Relaxed structures: Li2MgBr4

The amount of I in Li2MgBr4 was varied, by putting it in place of one Br atom (5-fold site) in cells of 56, 28 and 14 atoms. In each cell the atoms and the lattice relaxed.

Li2MgBr4 (Cmmm), relaxed in LDA (GPAW):
{"group": "Cmmm", "cell": {"a": 7.538, "b": 10.688, "c": 3.766}, "sites": [["Br", "4g", 0.2447, 0.5, 0], ["Br", "4j", 0, 0.2542, 0.5], ["Li", "4e", 0.25, 0.25, 0], ["Mg", "2c", 0, 0.5, 0.5]]}

I substituting for Br (5-fold site) in Li2MgBr4 (Cmmm), 3.12% I, relaxed in HSE06 (our DFT code):
{"group": "Fmm2", "cell": {"a": 15.507, "b": 15.762, "c": 22.111}, "sites": [["Br", "4a", 0, 0, 0.4964], ["Br", "4a", 0, 0, 0.7548], ["Br", "4a", 0, 0, 0.9961], ["Br", "8b", 0.25, 0.25, 0.0036], ["Br", "8b", 0.25, 0.25, 0.2453], ["Br", "8c", 0, 0.2471, 0.7452], ["Br", "8c", 0, 0.2494, 0.5043], ["Br", "8d", 0.2476, 0, 0.7551], ["Br", "8d", 0.2496, 0, 0.9959], ["Br", "16e", 0.1246, 0.1176, 0.8755], ["Br", "16e", 0.1254, 0.1318, 0.6247], ["Br", "16e", 0.1255, 0.134, 0.1243], ["Br", "16e", 0.1256, 0.1176, 0.3759], ["I", "4a", 0, 0, 0.2472], ["Li", "16e", 0.1238, 0.1231, 0.7498], ["Li", "16e", 0.1249, 0.1253, 0], ["Li", "16e", 0.1256, 0.1251, 0.5002], ["Li", "16e", 0.1296, 0.1306, 0.2511], ["Mg", "4a", 0, 0, 0.3771], ["Mg", "4a", 0, 0, 0.8758], ["Mg", "8b", 0.25, 0.25, 0.1238], ["Mg", "8c", 0, 0.2488, 0.6247], ["Mg", "8d", 0.2494, 0, 0.8755]]}

I substituting for Br (5-fold site) in Li2MgBr4 (Cmmm), 3.12% I, relaxed in PBEsol (our DFT code):
{"group": "Fmm2", "cell": {"a": 15.346, "b": 15.52, "c": 21.793}, "sites": [["Br", "4a", 0, 0, 0.498], ["Br", "4a", 0, 0, 0.7533], ["Br", "4a", 0, 0, 0.9973], ["Br", "8b", 0.25, 0.25, 0.0023], ["Br", "8b", 0.25, 0.25, 0.2467], ["Br", "8c", 0, 0.2477, 0.7468], ["Br", "8c", 0, 0.2495, 0.503], ["Br", "8d", 0.2481, 0, 0.7536], ["Br", "8d", 0.2495, 0, 0.9972], ["Br", "16e", 0.1247, 0.1198, 0.8752], ["Br", "16e", 0.1254, 0.1298, 0.6248], ["Br", "16e", 0.1255, 0.1198, 0.3759], ["Br", "16e", 0.1256, 0.1317, 0.1244], ["I", "4a", 0, 0, 0.2459], ["Li", "16e", 0.124, 0.1236, 0.7499], ["Li", "16e", 0.1249, 0.1253, 0.9998], ["Li", "16e", 0.1255, 0.1251, 0.5002], ["Li", "16e", 0.1296, 0.1302, 0.2509], ["Mg", "4a", 0, 0, 0.3771], ["Mg", "4a", 0, 0, 0.8755], ["Mg", "8b", 0.25, 0.25, 0.1239], ["Mg", "8c", 0, 0.2491, 0.6248], ["Mg", "8d", 0.2496, 0, 0.8755]]}

I substituting for Br (5-fold site) in Li2MgBr4 (Cmmm), 3.12% I, relaxed in r2SCAN (our DFT code):
{"group": "Fmm2", "cell": {"a": 15.511, "b": 15.698, "c": 22.064}, "sites": [["Br", "4a", 0, 0, 0.497], ["Br", "4a", 0, 0, 0.7543], ["Br", "4a", 0, 0, 0.9965], ["Br", "8b", 0.25, 0.25, 0.0031], ["Br", "8b", 0.25, 0.25, 0.2458], ["Br", "8c", 0, 0.2472, 0.7457], ["Br", "8c", 0, 0.2493, 0.5038], ["Br", "8d", 0.2477, 0, 0.7546], ["Br", "8d", 0.2495, 0, 0.9964], ["Br", "16e", 0.1246, 0.1185, 0.8754], ["Br", "16e", 0.1254, 0.1309, 0.6247], ["Br", "16e", 0.1256, 0.1332, 0.1243], ["Br", "16e", 0.1256, 0.1185, 0.3759], ["I", "4a", 0, 0, 0.2468], ["Li", "16e", 0.1238, 0.1233, 0.7498], ["Li", "16e", 0.1248, 0.1254, 0.9999], ["Li", "16e", 0.1256, 0.1251, 0.5002], ["Li", "16e", 0.1297, 0.1305, 0.2512], ["Mg", "4a", 0, 0, 0.3771], ["Mg", "4a", 0, 0, 0.8756], ["Mg", "8b", 0.25, 0.25, 0.1238], ["Mg", "8c", 0, 0.2488, 0.6247], ["Mg", "8d", 0.2494, 0, 0.8755]]}

I substituting for Br (5-fold site) in Li2MgBr4 (Cmmm), 3.12% I, relaxed in LDA (SIESTA):
{"group": "Fmm2", "cell": {"a": 15.16, "b": 15.183, "c": 21.359}, "sites": [["Br", "4a", 0, 0, 0.5001], ["Br", "4a", 0, 0, 0.7511], ["Br", "4a", 0, 0, 0.9991], ["Br", "8b", 0.25, 0.25, 0.0003], ["Br", "8b", 0.25, 0.25, 0.2488], ["Br", "8c", 0, 0.2481, 0.7488], ["Br", "8c", 0, 0.2495, 0.5011], ["Br", "8d", 0.2485, 0, 0.7515], ["Br", "8d", 0.2496, 0, 0.9992], ["Br", "16e", 0.1248, 0.1228, 0.8751], ["Br", "16e", 0.1253, 0.1269, 0.625], ["Br", "16e", 0.1255, 0.1229, 0.376], ["Br", "16e", 0.1258, 0.1287, 0.1243], ["I", "4a", 0, 0, 0.2444], ["Li", "16e", 0.1243, 0.124, 0.7499], ["Li", "16e", 0.1249, 0.1254, 0.9997], ["Li", "16e", 0.1255, 0.125, 0.5003], ["Li", "16e", 0.1296, 0.1299, 0.2509], ["Mg", "4a", 0, 0, 0.3771], ["Mg", "4a", 0, 0, 0.8751], ["Mg", "8b", 0.25, 0.25, 0.124], ["Mg", "8c", 0, 0.2492, 0.6249], ["Mg", "8d", 0.2497, 0, 0.8754]]}

I substituting for Br (5-fold site) in Li2MgBr4 (Cmmm), 6.25% I, relaxed in HSE06 (our DFT code):
{"group": "Imm2", "cell": {"a": 7.939, "b": 15.558, "c": 11.056}, "sites": [["Br", "2a", 0, 0, 0.2593], ["Br", "2a", 0, 0, 0.7415], ["Br", "2b", 0, 0.5, 0.2565], ["Br", "4d", 0, 0.2487, 0.7415], ["Br", "4d", 0, 0.2502, 0.2584], ["Br", "8e", 0.2319, 0.1257, 0.5014], ["Br", "8e", 0.2336, 0.3746, 0.4977], ["I", "2b", 0, 0.5, 0.7549], ["Li", "8e", 0.2395, 0.1295, 0.2491], ["Li", "8e", 0.246, 0.1244, 0.7495], ["Mg", "2a", 0, 0, 0.4999], ["Mg", "2b", 0, 0.5, 0.4953], ["Mg", "4d", 0, 0.2503, 0.5012]]}

I substituting for Br (5-fold site) in Li2MgBr4 (Cmmm), 6.25% I, relaxed in PBEsol (our DFT code):
{"group": "Imm2", "cell": {"a": 7.816, "b": 15.393, "c": 10.898}, "sites": [["Br", "2a", 0, 0, 0.2562], ["Br", "2a", 0, 0, 0.7438], ["Br", "2b", 0, 0.5, 0.2538], ["Br", "4d", 0, 0.249, 0.7444], ["Br", "4d", 0, 0.2513, 0.2557], ["Br", "8e", 0.236, 0.1259, 0.501], ["Br", "8e", 0.2381, 0.3748, 0.498], ["I", "2b", 0, 0.5, 0.758], ["Li", "8e", 0.2399, 0.1298, 0.249], ["Li", "8e", 0.2467, 0.1243, 0.7495], ["Mg", "2a", 0, 0, 0.4995], ["Mg", "2b", 0, 0.5, 0.496], ["Mg", "4d", 0, 0.2506, 0.5013]]}

I substituting for Br (5-fold site) in Li2MgBr4 (Cmmm), 6.25% I, relaxed in r2SCAN (our DFT code):
{"group": "Imm2", "cell": {"a": 7.907, "b": 15.563, "c": 11.035}, "sites": [["Br", "2a", 0, 0, 0.7444], ["Br", "2b", 0, 0.5, 0.2576], ["Br", "2b", 0, 0.5, 0.7416], ["Br", "4d", 0, 0.2493, 0.7425], ["Br", "4d", 0, 0.2512, 0.2575], ["Br", "8e", 0.2335, 0.3742, 0.4986], ["Br", "8e", 0.2355, 0.1254, 0.5022], ["I", "2a", 0, 0, 0.244], ["Li", "8e", 0.2397, 0.3703, 0.7512], ["Li", "8e", 0.2464, 0.3756, 0.2506], ["Mg", "2a", 0, 0, 0.5045], ["Mg", "2b", 0, 0.5, 0.5001], ["Mg", "4d", 0, 0.2497, 0.4987]]}

I substituting for Br (5-fold site) in Li2MgBr4 (Cmmm), 6.25% I, relaxed in LDA (SIESTA):
{"group": "Imm2", "cell": {"a": 7.642, "b": 15.209, "c": 10.689}, "sites": [["Br", "2a", 0, 0, 0.2522], ["Br", "2a", 0, 0, 0.7475], ["Br", "2b", 0, 0.5, 0.2498], ["Br", "4d", 0, 0.2492, 0.7485], ["Br", "4d", 0, 0.2523, 0.2518], ["Br", "8e", 0.2416, 0.1263, 0.5009], ["Br", "8e", 0.2448, 0.3749, 0.4982], ["I", "2b", 0, 0.5, 0.7614], ["Li", "8e", 0.2402, 0.1301, 0.249], ["Li", "8e", 0.2474, 0.1243, 0.7495], ["Mg", "2a", 0, 0, 0.4994], ["Mg", "2b", 0, 0.5, 0.4964], ["Mg", "4d", 0, 0.2511, 0.5014]]}

I substituting for Br (5-fold site) in Li2MgBr4 (Cmmm), 12.5% I, relaxed in HSE06 (our DFT code):
14
Lattice="0 0 7.8308 4.0242 -5.5302 3.9154 4.0242 5.5302 -3.9154" pbc="T T T"
Br 2.181 0.009 0.014
Br 5.867 0.009 0.014
Li 2.07 2.785 0.051
Li 5.979 2.785 0.051
Mg 4.024 0.007 1.958
Br 4.024 2.693 1.958
Br 2.181 0.009 3.902
Br 5.867 0.009 3.902
Li 2.07 2.785 3.865
Li 5.979 2.785 3.865
Br 4.024 -2.639 5.873
Mg 4.024 0.012 5.873
Br 4.024 2.672 5.873
I 4.024 -2.862 9.789

I substituting for Br (5-fold site) in Li2MgBr4 (Cmmm), 12.5% I, relaxed in PBEsol (our DFT code):
14
Lattice="0 0 7.7489 3.9603 -5.4535 3.8745 3.9603 5.4535 -3.8745" pbc="T T T"
Br 2.112 0.009 0.013
Br 5.808 0.009 0.013
Li 2.038 2.75 0.053
Li 5.883 2.75 0.053
Mg 3.96 0.001 1.937
Br 3.96 2.681 1.937
Li 2.038 2.75 3.821
Li 5.883 2.75 3.821
Br 2.112 0.009 3.862
Br 5.808 0.009 3.862
Br 3.96 -2.634 5.812
Mg 3.96 0.014 5.812
Br 3.96 2.666 5.812
I 3.96 -2.855 9.686

I substituting for Br (5-fold site) in Li2MgBr4 (Cmmm), 12.5% I, relaxed in r2SCAN (our DFT code):
14
Lattice="0 0 7.8357 4.0132 -5.519 3.9179 4.0132 5.519 -3.9179" pbc="T T T"
Br 2.164 0.009 0.014
Br 5.863 0.009 0.014
Li 2.065 2.782 0.053
Li 5.961 2.782 0.053
Mg 4.013 0.005 1.959
Br 4.013 2.699 1.959
Br 2.164 0.009 3.904
Br 5.863 0.009 3.904
Li 2.065 2.782 3.865
Li 5.961 2.782 3.865
Br 4.013 -2.647 5.877
Mg 4.013 0.012 5.877
Br 4.013 2.677 5.877
I 4.013 -2.87 9.795

I substituting for Br (5-fold site) in Li2MgBr4 (Cmmm), 12.5% I, relaxed in LDA (GPAW):
14
Lattice="0 0 7.6379 3.8736 -5.3549 3.8189 3.8736 5.3549 -3.8189" pbc="T T T"
Br 2.039 0.008 0.013
Br 5.708 0.008 0.013
Li 1.994 2.703 0.055
Li 5.753 2.703 0.055
Mg 3.874 -0.001 1.909
Br 3.874 2.652 1.909
Br 2.039 0.008 3.805
Br 5.708 0.008 3.805
Li 1.994 2.703 3.764
Li 5.753 2.703 3.764
Br 3.874 -2.609 5.728
Mg 3.874 0.013 5.728
Br 3.874 2.638 5.728
I 3.874 -2.824 9.547
